Relaxed structures: Sr2UCu2S5

Shear strain was applied to Sr2UCu2S5 between [001] and [010]. The strain is the decrease of the right angle between them, in hundredths of a radian. Only the atoms relaxed in the strained cells.

Sr2UCu2S5 (C2/m), spin-polarized, relaxed in PBEsol (VASP):
{"group": "C2/m", "cell": {"a": 12.903, "b": 3.903, "c": 9.17, "beta": 116.47}, "sites": [["Cu", "4i", 0.0589, 0.5, 0.2994], ["S", "2d", 0, 0.5, 0.5], ["S", "4i", 0.1169, 0.5, 0.9314], ["S", "4i", 0.156, 0, 0.3086], ["Sr", "4i", 0.172, 0, 0.7046], ["U", "2a", 0, 0, 0]]}

Sr2UCu2S5 (C2/m), spin-polarized, relaxed in r2SCAN (VASP):
{"group": "C2/m", "cell": {"a": 13.048, "b": 3.985, "c": 9.314, "beta": 116.0}, "sites": [["Cu", "4i", 0.0595, 0.5, 0.3014], ["S", "2d", 0, 0.5, 0.5], ["S", "4i", 0.1144, 0.5, 0.9287], ["S", "4i", 0.1555, 0, 0.3073], ["Sr", "4i", 0.1713, 0, 0.6986], ["U", "2a", 0, 0, 0]]}

Sr2UCu2S5 (C2/m), +1.5% shear strain between [001] and [010], spin-polarized, relaxed in PBEsol (VASP):
{"group": "P-1", "cell": {"a": 3.903, "b": 6.728, "c": 8.742, "alpha": 101.49, "beta": 102.26, "gamma": 106.48}, "sites": [["Cu", "2i", 0.2646, 0.8184, 0.7006], ["S", "1g", 0, 0.5, 0.5], ["S", "2i", 0.1497, 0.9966, 0.3086], ["S", "2i", 0.318, 0.6976, 0.9314], ["Sr", "2i", 0.4677, 0.6396, 0.2955], ["U", "1a", 0, 0, 0]]}

Sr2UCu2S5 (C2/m), +3% shear strain between [001] and [010], spin-polarized, relaxed in PBEsol (VASP):
{"group": "P-1", "cell": {"a": 3.903, "b": 6.715, "c": 8.721, "alpha": 101.81, "beta": 101.66, "gamma": 106.13}, "sites": [["Cu", "2i", 0.2702, 0.8181, 0.7006], ["S", "1g", 0, 0.5, 0.5], ["S", "2i", 0.1467, 0.9969, 0.3087], ["S", "2i", 0.3217, 0.6977, 0.9316], ["Sr", "2i", 0.4684, 0.6403, 0.2959], ["U", "1a", 0, 0, 0]]}

Sr2UCu2S5 (C2/m), +4.5% shear strain between [001] and [010], spin-polarized, relaxed in PBEsol (VASP):
{"group": "P-1", "cell": {"a": 3.904, "b": 6.703, "c": 8.701, "alpha": 102.12, "beta": 101.06, "gamma": 105.78}, "sites": [["Cu", "2i", 0.2749, 0.8177, 0.7007], ["S", "1g", 0, 0.5, 0.5], ["S", "2i", 0.1444, 0.9975, 0.309], ["S", "2i", 0.3256, 0.6978, 0.9319], ["Sr", "2i", 0.4698, 0.6416, 0.2966], ["U", "1a", 0, 0, 0]]}

Sr2UCu2S5 (C2/m), +4.5% shear strain between [001] and [010], spin-polarized, relaxed in r2SCAN (VASP):
{"group": "P-1", "cell": {"a": 3.986, "b": 6.783, "c": 8.88, "alpha": 102.24, "beta": 101.06, "gamma": 105.94}, "sites": [["Cu", "2i", 0.2731, 0.8166, 0.6987], ["S", "1g", 0, 0.5, 0.5], ["S", "2i", 0.1444, 0.9972, 0.3073], ["S", "2i", 0.3258, 0.6994, 0.929], ["Sr", "2i", 0.476, 0.6457, 0.3021], ["U", "1a", 0, 0, 0]]}
